Relaxed structures: Ti6CoSb2

One point defect at a time was put into Ti6CoSb2: Sb-on-Ti antisite (14-fold site); Sb vacancy. The perfect cell has 27 atoms. Its lattice was held, and the atoms relaxed.

Ti6CoSb2 (P-62m), relaxed in r2SCAN:
{"group": "P-62m", "cell": {"a": 7.279, "c": 3.392}, "sites": [["Co", "1a", 0, 0, 0], ["Sb", "2d", "1/3", "2/3", 0.5], ["Ti", "3f", 0, 0.3911, 0], ["Ti", "3g", 0, 0.763, 0.5]]}

Ti6CoSb2 (started in P-62m), relaxed in PBEsol:
{"group": "P31m", "cell": {"a": 7.231, "c": 3.352}, "sites": [["Co", "1a", 0, 0, 0.9999], ["Sb", "2b", "1/3", "2/3", 0.5001], ["Ti", "3c", 0, 0.2384, 0.4999], ["Ti", "3c", 0, 0.61, 0.0001]]}

Ti6CoSb2 (P-62m), relaxed in r2SCAN+rVV10:
{"group": "P-62m", "cell": {"a": 7.259, "c": 3.379}, "sites": [["Co", "1b", 0, 0, 0.5], ["Sb", "2c", "1/3", "2/3", 0], ["Ti", "3f", 0, 0.2375, 0], ["Ti", "3g", 0, 0.6087, 0.5]]}

A neutral Sb-on-Ti antisite (14-fold site) in Ti6CoSb2 (P-62m), 27-atom cell, relaxed in r2SCAN (doubtful: the result may have an error that comes from the set-up or the analysis):
27
Lattice="7.2785 0 3.3917 -3.6393 6.3034 3.3917 -3.6393 -6.3034 3.3917" pbc="T T T"
Sb -0.79 1.369 1.393
Ti -0.838 -1.493 1.617
Ti 1.712 -0.02 1.617
Ti -2.208 3.824 3.293
Ti -2.166 -3.809 3.366
Ti 1.4 -2.425 3.443
Ti 4.382 -0.029 3.366
Ti -2.684 0.101 3.371
Ti 1.255 2.375 3.371
Co -0.03 0.052 3.467
Sb -0.046 -4.173 5.136
Sb 3.637 -2.046 5.136
Sb -3.519 -1.937 5.099
Sb -3.581 2.148 5.074
Sb 3.437 2.079 5.099
Sb -0.07 4.175 5.074
Ti -0.805 -1.447 5.162
Ti 1.655 -0.026 5.162
Ti -0.849 1.47 5.359
Ti 1.48 -2.563 6.86
Ti -2.884 0.076 6.852
Ti 1.377 2.536 6.852
Co 0.006 -0.01 6.961
Ti -0.935 -1.585 8.42
Ti 1.84 0.017 8.42
Ti -0.893 1.546 8.508
Co 0.118 -0.204 9.885

A neutral Sb-on-Ti antisite (14-fold site) in Ti6CoSb2 (P-62m), 27-atom cell, relaxed in PBEsol (doubtful: the result may have an error that comes from the set-up or the analysis):
27
Lattice="7.2305 0 3.3515 -3.6153 6.2618 3.3515 -3.6153 -6.2618 3.3515" pbc="T T T"
Sb -0.803 1.39 1.47
Ti -0.841 -1.489 1.601
Ti 1.71 -0.016 1.601
Ti -2.181 3.778 3.249
Ti -2.17 -3.797 3.332
Ti 4.374 -0.02 3.332
Ti -2.704 0.087 3.328
Ti 1.276 2.385 3.328
Ti 1.39 -2.408 3.399
Co 0.012 -0.021 3.434
Sb -3.508 -1.925 5.032
Sb -3.572 2.13 5.016
Sb 3.421 2.076 5.032
Sb -0.058 4.159 5.016
Ti 2.726 -4.722 5.057
Sb -0.039 -4.152 5.068
Sb 3.615 -2.042 5.068
Ti -0.817 -1.465 5.106
Ti 1.677 -0.025 5.106
Ti -0.85 1.472 5.209
Ti 1.461 -2.531 6.781
Co -0.004 0.007 6.843
Ti -2.846 0.072 6.762
Ti 1.36 2.501 6.762
Ti -0.92 -1.561 8.323
Ti 1.812 0.016 8.323
Co 0.094 -0.162 9.807

A neutral Sb-on-Ti antisite (14-fold site) in Ti6CoSb2 (P-62m), 27-atom cell, relaxed in r2SCAN+rVV10 (doubtful: the result may have an error that comes from the set-up or the analysis):
27
Lattice="7.2593 0 3.3788 -3.6296 6.2867 3.3788 -3.6296 -6.2867 3.3788" pbc="T T T"
Sb -0.792 1.372 1.397
Ti -0.838 -1.491 1.61
Ti 1.71 -0.02 1.61
Ti -2.197 3.805 3.279
Ti -2.161 -3.799 3.354
Ti 1.397 -2.419 3.43
Ti 4.37 -0.028 3.354
Ti -2.681 0.1 3.356
Ti 1.254 2.372 3.356
Co -0.028 0.048 3.455
Sb -0.046 -4.163 5.117
Sb 3.628 -2.041 5.117
Sb -3.511 -1.934 5.078
Ti -0.806 -1.448 5.143
Ti 1.657 -0.026 5.143
Sb -3.573 2.142 5.055
Sb 3.43 2.074 5.078
Sb -0.068 4.165 5.055
Ti -0.849 1.47 5.331
Ti 1.475 -2.554 6.835
Ti -2.877 0.074 6.827
Ti 1.375 2.528 6.827
Co 0.005 -0.009 6.932
Ti -0.933 -1.582 8.389
Ti 1.836 0.017 8.389
Ti -0.892 1.545 8.474
Co 0.114 -0.197 9.852

A neutral Sb vacancy in Ti6CoSb2 (P-62m), 27-atom cell, relaxed in r2SCAN:
{"group": "R3", "cell": {"a": 12.607, "c": 10.175}, "sites": [["Co", "9b", 0.0005, 0.3323, 0.0002], ["Sb", "3a", 0, 0, 0.4885], ["Sb", "3a", 0, 0, 0.8444], ["Sb", "9b", 0.0039, 0.6689, 0.5001], ["Ti", "9b", 0.0712, 0.8716, 0.6663], ["Ti", "9b", 0.0721, 0.8685, 0.0059], ["Ti", "9b", 0.0728, 0.8685, 0.328], ["Ti", "9b", 0.1571, 0.414, 0.5021], ["Ti", "9b", 0.1591, 0.4128, 0.1632], ["Ti", "9b", 0.1598, 0.4145, 0.8344]]}

A neutral Sb vacancy in Ti6CoSb2 (P-62m), 27-atom cell, relaxed in PBEsol:
{"group": "R3", "cell": {"a": 12.524, "c": 10.055}, "sites": [["Co", "9b", 0.0006, 0.3323, 0.3335], ["Sb", "3a", 0, 0, 0.1775], ["Sb", "3a", 0, 0, 0.8228], ["Sb", "9b", 0.0037, 0.6691, 0.8334], ["Ti", "9b", 0.0722, 0.872, 0.9999], ["Ti", "9b", 0.073, 0.8688, 0.3388], ["Ti", "9b", 0.073, 0.8691, 0.6614], ["Ti", "9b", 0.1578, 0.4143, 0.8346], ["Ti", "9b", 0.1598, 0.4132, 0.4972], ["Ti", "9b", 0.1617, 0.416, 0.1678]]}

A neutral Sb vacancy in Ti6CoSb2 (P-62m), 27-atom cell, relaxed in r2SCAN+rVV10:
{"group": "R3", "cell": {"a": 12.573, "c": 10.136}, "sites": [["Co", "9b", 0.0004, 0.3322, 0.3336], ["Sb", "3a", 0, 0, 0.1775], ["Sb", "3a", 0, 0, 0.8221], ["Sb", "9b", 0.004, 0.669, 0.8334], ["Ti", "9b", 0.0711, 0.8715, 0.9996], ["Ti", "9b", 0.0718, 0.8687, 0.3395], ["Ti", "9b", 0.0723, 0.8686, 0.661], ["Ti", "9b", 0.1573, 0.4141, 0.8352], ["Ti", "9b", 0.1595, 0.413, 0.4965], ["Ti", "9b", 0.1603, 0.4149, 0.1679]]}
